Relaxed structures: Ge3Si

In Ge3Si, every Si atom was replaced by C or Sn. Each began in the structure of Ge3Si, and the atoms and the lattice relaxed within its symmetry.

Ge3Si (R-3m), relaxed in r2SCAN:
{"group": "R-3m", "cell": {"a": 3.967, "c": 38.859}, "sites": [["Ge", "6c", 0, 0, 0.2197], ["Ge", "6c", 0, 0, 0.2829], ["Ge", "6c", 0, 0, 0.4684], ["Si", "6c", 0, 0, 0.0303]]}

Ge3Si (R-3m), relaxed in PBEsol:
{"group": "R-3m", "cell": {"a": 3.966, "c": 38.835}, "sites": [["Ge", "6c", 0, 0, 0.2198], ["Ge", "6c", 0, 0, 0.283], ["Ge", "6c", 0, 0, 0.4684], ["Si", "6c", 0, 0, 0.0302]]}

Ge3C (R-3m), relaxed in PBEsol:
{"group": "R-3m", "cell": {"a": 3.629, "c": 36.643}, "sites": [["C", "6c", 0, 0, 0.0209], ["Ge", "6c", 0, 0, 0.2278], ["Ge", "6c", 0, 0, 0.2945], ["Ge", "6c", 0, 0, 0.4671]]}

Ge3Sn (R-3m), relaxed in r2SCAN:
{"group": "R-3m", "cell": {"a": 4.179, "c": 40.994}, "sites": [["Ge", "6c", 0, 0, 0.2155], ["Ge", "6c", 0, 0, 0.2754], ["Ge", "6c", 0, 0, 0.4699], ["Sn", "6c", 0, 0, 0.0345]]}

Ge3Sn (R-3m), relaxed in PBEsol:
{"group": "R-3m", "cell": {"a": 4.172, "c": 40.969}, "sites": [["Ge", "6c", 0, 0, 0.2154], ["Ge", "6c", 0, 0, 0.2754], ["Ge", "6c", 0, 0, 0.4699], ["Sn", "6c", 0, 0, 0.0344]]}
